Crystal record: Cd3Mg3S2Te4 (Pm)

This crystal was built from Cd3Hg3S2Te4 (Pm; itself made from HgTe by substitution) by replacing Hg by Mg.

Method
The geometry is from r2SCAN (VASP, 450 eV cutoff) under symmetry constraints. Single-point runs followed with the hybrid PBE0 (VASP). Values from PBEsol (VASP) follow a separate relaxation.

Computing times, on virtual CPUs of a shared Intel Xeon server
Method | k-points | One run
r2SCAN (VASP) | 3×5×2 | not given
r2SCAN (GPAW) | 3×5×2 | 6.6 min on 8 CPUs
PBEsol (VASP) | 3×5×2 | not given
PBE0 (VASP) | 2×3×1 | not given
One run is the wall time to compute the 12-atom cell from scratch, at fixed geometry with those k-points, plus any analysis of its bands, orbitals and charges, which differs between methods.

Spin-orbit coupling is left out of the properties listed below, though the crystal holds Te. The formation energy's elemental references include the S8 molecule.

Structure
data_Cd3Mg3S2Te4
_symmetry_space_group_name_H-M 'Pm'
_symmetry_Int_Tables_number 6
_cell_length_a 7.64
_cell_length_b 4.43
_cell_length_c 10.886
_cell_angle_alpha 90
_cell_angle_beta 90.09
_cell_angle_gamma 90
loop_
_atom_site_label
_atom_site_fract_x
_atom_site_fract_y
_atom_site_fract_z
S1 0.1567 0.5 0.5818
S2 0.6744 0 0.591
Cd1 0.5039 0.5 0.001
Cd2 0.6719 0 0.3558
Cd3 0.3324 0 0.646
Te1 0.4953 0.5 0.2606
Te2 0.0086 0 0.2559
Te3 0.3272 0 0.9049
Te4 0.8393 0.5 0.9005
Mg1 0.9949 0 0.0007
Mg2 0.8314 0.5 0.643
Mg3 0.1639 0.5 0.3589

Properties
Band gap (eV): r2SCAN gives 1.28, PBE0 gives 2.38, PBEsol gives 0.78
Formation energy (eV/atom): r2SCAN gives −0.895, PBEsol gives −0.689
Volume per atom (Å³): r2SCAN gives 30.71, PBEsol gives 30.12
Harmonic-mean electron mass (m_e): r2SCAN gives 0.201, PBEsol gives 0.149

In r2SCAN the gap is direct; the valence edge is mainly Te p; the conduction edge is mainly Cd s and S s.

Stability
At 0 K, the machine-learned potential PET-OMat-S+D3(BJ) finds no imaginary vibration in a supercell of 24 atoms.